Trigonal Sn2Zn2SeTe3 from first principles

This crystal was derived from Sn2Hg2SeTe3 (P3m1; itself made from Ga2SeS by substitution) by replacing Hg by Zn.

rev-vdW-DF2: plane-wave DFT (VASP), gave the structure
HSE06: hybrid DFT (VASP), at the rev-vdW-DF2 geometry
MVS: meta-GGA DFT (VASP), at the rev-vdW-DF2 geometry
r2SCAN+rVV10: meta-GGA DFT (VASP), relaxed for itself

Computing times, on virtual CPUs of a shared Intel Xeon server
Method | k-points | One run
rev-vdW-DF2 (VASP) | 6×6×2 | 2.3 min on 2 CPUs
MVS (VASP) | 6×6×2 | 8 min on 1 CPU
r2SCAN+rVV10 (VASP) | 6×6×2 | 2.6 min on 8 CPUs
HSE06 (VASP) | 4×4×1 | 5.1 min on 4 CPUs
One run is the wall time to compute the 8-atom cell from scratch, at fixed geometry with those k-points, plus any analysis of its bands, orbitals and charges, which differs between methods.

A machine-learned potential finds that this structure, once disturbed, distorts and gains at least 109 meV per atom. Spin-orbit coupling is left out of the properties listed below, though the crystal holds Te. MVS is the meta-GGA “made very simple”, a forerunner of SCAN.

The crystal is trigonal, P3m1 (No. 156), with a = 4.186 Å, c = 18.357 Å. Its sites are Se 1b (1/3, 2/3, 0.3559); Sn 1b (1/3, 2/3, 0.6351), 1b (1/3, 2/3, 0.8521); Te 1a (0, 0, 0.9437), 1b (1/3, 2/3, 0.1234), 1a (0, 0, 0.5427); Zn 1a (0, 0, 0.3821), 1a (0, 0, 0.1650). Sn has 3 Te at 2.94 to 2.95 Å.

Property | rev-vdW-DF2 | HSE06 | MVS | r2SCAN+rVV10
Band gap (eV) | 0.46 | 0.89 | 0.68 | 0.60
Formation energy (eV/atom) | −0.203 | n/a | n/a | −0.251
Volume per atom (Å³) | 34.83 | n/a | n/a | 34.69
Harmonic-mean electron mass (m_e) | 0.464 | n/a | n/a | 0.477
Harmonic-mean hole mass (m_e) | 1.15 | n/a | n/a | 0.44

In rev-vdW-DF2 the gap is indirect; the valence edge is mainly Te p; the conduction edge is mainly Sn p and Te p.